RuPt2O6 (P-31m)

This crystal was modelled from FePd2O6 (P-31m) by replacing Fe by Ru, then replacing Pd by Pt.

Our DFT code relaxed the cell in r2SCAN+rVV10, with our DFT code's soft PAW datasets, plane waves to 500 eV, Gaussian smearing of 0.1 eV. A copy was also relaxed with rVV10 (our DFT code).

Computing times, on virtual CPUs of a shared AMD EPYC server
Method | k-points | One run
r2SCAN+rVV10 (our DFT code) | 7×7×7 | 56 s on 1 CPU
r2SCAN+rVV10 (VASP) | 7×7×7 | not given
rVV10 (our DFT code) | 7×7×7 | 38 s on 1 CPU
r2SCAN+rVV10+SOC (VASP) | 7×7×7 | not given
HLE17 (VASP) | 7×7×7 | not given
SCAN (VASP) | 7×7×7 | not given
PBEsol+DMFT (w2dynamics) | 10×8×8 | not given
One run is the wall time to compute the 9-atom cell from scratch, at fixed geometry with those k-points, plus any analysis of its bands, orbitals and charges, which differs between methods. DMFT's k-points and times are for primitive cells, which can have fewer atoms, and one run covers its bands and all the iterations of its loop.

r2SCAN+rVV10 often misses the gap of magnetic compounds like this one. Bulk RuPt2O6 was computed with parallel spins. At its relaxed geometry under rVV10, the lower of two antiparallel starts ends about 25 meV per magnetic atom higher, and no other order was tried.

Formation energy (eV/atom): r2SCAN+rVV10 gives −0.686, rVV10 gives −0.689
Spin moment per atom (μB): r2SCAN+rVV10 gives 0.22, rVV10 gives 0.22
Volume per atom (Å³): r2SCAN+rVV10 gives 11.44, rVV10 gives 12.00
Bulk modulus (GPa): rVV10 gives 83

It has no band gap in r2SCAN+rVV10, and the states at the Fermi level are mainly Ru d. The hybrid HSE06 in our DFT code has no result, as its electronic state failed the program's own checks. The hybrid HSE06 in the program VASP has no result, as it failed a test of convergence. Dynamical mean-field theory (PBEsol+DMFT in w2dynamics; U = 4.8 eV and J = 0.62 eV on Ru d; a static U of 8 eV on O p) describes the paramagnet at 600 K. Such results depend on U and J, and a gap is typically 0.6 eV off. The paramagnet is an insulator, whose states are 64% Ru d just below the gap and 74% just above. It has a gap of about 0.6 eV and unscreened d moments of up to 1.7 μB.

At 0 K, rVV10 finds no imaginary vibration at the zone centre.

The crystal is trigonal (P-31m). Its primitive cell in JSON:
{"lattice_angstrom": [[5.3851, 0.0, 0.0], [-2.6926, 4.6637, 0.0], [0.0, 0.0, 4.0986]], "species": ["O", "O", "O", "O", "O", "O", "Ru", "Pt", "Pt"], "fractional": [[0.3312, 0.0, 0.2256], [0.6688, 0.0, 0.7744], [0.0, 0.3312, 0.2256], [0.0, 0.6688, 0.7744], [0.6688, 0.6688, 0.2256], [0.3312, 0.3312, 0.7744], [0.0, 0.0, 0.0], [0.3333, 0.6667, 0.0], [0.6667, 0.3333, 0.0]]}